Monoclinic LiV2Bi3O8 from first principles

The starting structure is that of LiRh3Fe2O8 (R3m), with Fe replaced by V, and Rh replaced by Bi.

Method
VASP relaxed the atoms and the lattice in PBE+U, with PBE PAW potentials (Li_sv, O, V_pv, Bi), a 520 eV cutoff, Gaussian smearing of 0.05 eV, U = 3.25 eV on V d and 4×4×4 k-points along the computed cell's own vectors. r2SCAN was run once at that geometry, with no U, from the same starting spins. The spins are collinear and spin–orbit coupling is left out, so no moment has an orbital part. An atom's moment is the part within a sphere round it, so the atoms' moments needn't add up to the cell's. In a test, such moments on V to Ni lay typically 0.2 to 0.4 μB from measured ordered moments. In a test, a search of spin orders like the one below ended with antiparallel spins for three in four known antiferromagnets, and with parallel ones for seven in eight ferromagnets.

Computing times, on virtual CPUs of a shared Intel Xeon server
Method | k-points | Work | Runs | Total CPU time
PBE+U (VASP) | 4×4×4 | 1 cell of 14 atoms, relaxed | 25 | 5.6 h
r2SCAN (VASP) | 4×4×4 | 1 cell of 14 atoms, fixed geometry | 1 | 52 min
A total includes any relaxation, mostly from another method's geometry, and further runs for band edges, spin states, other properties or references, whose cells and meshes can differ.

The PBE+U formation energy is against the pure elements, each relaxed by the same method but with no U on V. It includes the fitted corrections of Wang et al. (2021) that the Materials Project uses: −0.687 eV for each O and −1.700 eV for each V. In a test on known compounds, such values lay typically 0.05 eV per atom from measured enthalpies, and over 0.18 in one case of ten. It doesn't show whether the crystal is stable against other compounds.

Structure
The crystal is monoclinic (Cm). Its 14-atom cell in POSCAR format:
LiV2Bi3O8
1.0
3.5169 2.0305 5.4515
-3.321 1.9164 5.3711
-0.0009 -3.8343 5.3711
Li O V Bi
1 8 2 3
Direct
0.3143 0.2303 0.2325
0.3902 0.3808 0.383
0.3916 0.3888 0.8421
0.812 0.3989 0.4012
0.3916 0.8398 0.3911
0.8951 0.8829 0.8851
0.8645 0.8804 0.3444
0.3185 0.8764 0.8786
0.8645 0.3422 0.8826
0.6137 0.6266 0.6289
0.0009 0.0007 0.0029
0.6233 0.627 0.1275
0.1331 0.6252 0.6274
0.6233 0.1253 0.6293

Spin moments in μB, in the same order of atoms:
PBE+U: 0.00 0.00 0.00 0.00 0.00 −0.01 −0.02 −0.04 −0.02 2.65 1.05 0.02 0.01 0.02
r2SCAN: 0.00 0.01 0.00 0.01 0.00 0.00 −0.02 −0.04 −0.02 2.55 1.03 0.03 0.01 0.03

Results
Net spin moment of the 14-atom cell: PBE+U gives 4.00 μB, r2SCAN gives 4.00 μB
Formation energy: PBE+U gives −1.847 eV/atom
Volume: PBE+U gives 15.30 Å³ per atom

In PBE+U the state given has parallel spins, and a gap at the computed k-points. Its spins started with sizes of 3 μB on V. The crystal was first relaxed from a start with parallel spins, and two other patterns of signs were then tried at that geometry. The first state was taken further. The nearest other had antiparallel spins that cancel, and lay 15 meV per atom of V above it. An order that wasn't tried may lie lower. While the symmetry was kept, the lowest of these states had partly filled d levels and no gap. So it was relaxed again with no symmetry, which lets the d orbitals fill otherwise. That lowered it by 24 meV per atom, and gave the structure and values here. The orders weren't compared again. Any distortions of under 0.02 Å were then averaged out. The crystal started in the space group R3m and ended in Cm. That change may belong to this one state at 0 K, and need not be seen in a sample.